Relaxed structures: Sn3CGe2

In Sn3CGe2, one Sn atom in 12 (next to 4 Ge) was replaced by Al or Sb. All runs used one cell of 24 atoms, in which the atoms and the lattice relaxed.

Al substituting for Sn (next to 4 Ge) in Sn3CGe2 (P3m1), 1 in 12, relaxed in PBE:
{"group": "P3m1", "cell": {"a": 8.157, "c": 10.271}, "sites": [["Al", "1a", 0, 0, 0.6602], ["C", "1c", "2/3", "1/3", 0.0844], ["C", "3d", 0.1666, 0.3332, 0.0863], ["Ge", "1a", 0, 0, 0.4175], ["Ge", "1b", "1/3", "2/3", 0.7639], ["Ge", "3d", 0.0012, 0.5006, 0.4087], ["Ge", "3d", 0.3126, 0.1563, 0.7625], ["Sn", "1b", "1/3", "2/3", 0.0257], ["Sn", "1c", "2/3", "1/3", 0.3003], ["Sn", "3d", 0.1643, 0.3286, 0.3017], ["Sn", "3d", 0.3331, 0.1666, 0.0229], ["Sn", "3d", 0.5035, 0.007, 0.6672]]}

Sb substituting for Sn (next to 4 Ge) in Sn3CGe2 (P3m1), 1 in 12, relaxed in PBE:
{"group": "P3m1", "cell": {"a": 8.287, "c": 10.287}, "sites": [["C", "1c", "2/3", "1/3", 0.0818], ["C", "3d", 0.1652, 0.3304, 0.086], ["Ge", "1a", 0, 0, 0.4018], ["Ge", "1b", "1/3", "2/3", 0.7684], ["Ge", "3d", 0.3391, 0.1695, 0.7674], ["Ge", "3d", 0.501, 0.002, 0.4031], ["Sb", "1a", 0, 0, 0.6648], ["Sn", "1b", "1/3", "2/3", 0.0312], ["Sn", "1c", "2/3", "1/3", 0.298], ["Sn", "3d", 0.0042, 0.5021, 0.6615], ["Sn", "3d", 0.1678, 0.3356, 0.3019], ["Sn", "3d", 0.3299, 0.165, 0.0316]]}
